Computed properties of HfZr2TaO8 (I-42m)

This crystal was derived from HfZr3O8 (I-42m; itself made from ZrO2 by substitution) by replacing 33.3% of the Zr by Ta in an ordered pattern.

VASP relaxed the cell in PBEsol, with PBE PAW potentials (O, Zr_sv, Hf_pv, Ta_pv), a 520 eV cutoff, Gaussian smearing of 0.1 eV. A copy was also relaxed with the machine-learned potential MACE-MPA-0.

Computing times, on virtual CPUs of a shared server
Method | k-points | One run
PBEsol (VASP) | 9×9×9 | 5 min on 2 CPUs
MACE-MPA-0 | n/a | under 1 s on 1 CPU
One run is the wall time to compute the 12-atom cell from scratch, at fixed geometry with those k-points, plus any analysis of its bands, orbitals and charges, which differs between methods.

A machine-learned potential finds that this structure, once disturbed, distorts and gains at least 14 meV per atom. The density of states is a broadened average over interpolated bands, and can be 20% or more from the value at the Fermi level itself. The orbitals' densities at the program's own Fermi level add up to more than the PBEsol density of states. Two such values in three are over 10% too low, and some by half.

Tetragonal, I-42m (No. 121), with a = 5.055 Å, c = 10.244 Å
O 8i (0.232, 0.232, 0.3527), 8i (0.239, 0.239, 0.0981)
Ta 2a (0, 0, 0)
Zr 4d (0, 1/2, 1/4)
Hf 2b (0, 0, 1/2)

Property | Method and value
Formation energy (eV/atom) | PBEsol gives −3.276, MACE-MPA-0 gives −3.357
Volume per atom (Å³) | PBEsol gives 10.91, MACE-MPA-0 gives 11.44
Density of states within 0.4 eV of E_F (states/eV per atom) | PBEsol gives 0.37

It has no band gap in PBEsol, and the states at the Fermi level are mainly Ta d and Zr d.

At 0 K, MACE-MPA-0 finds it unstable against strain.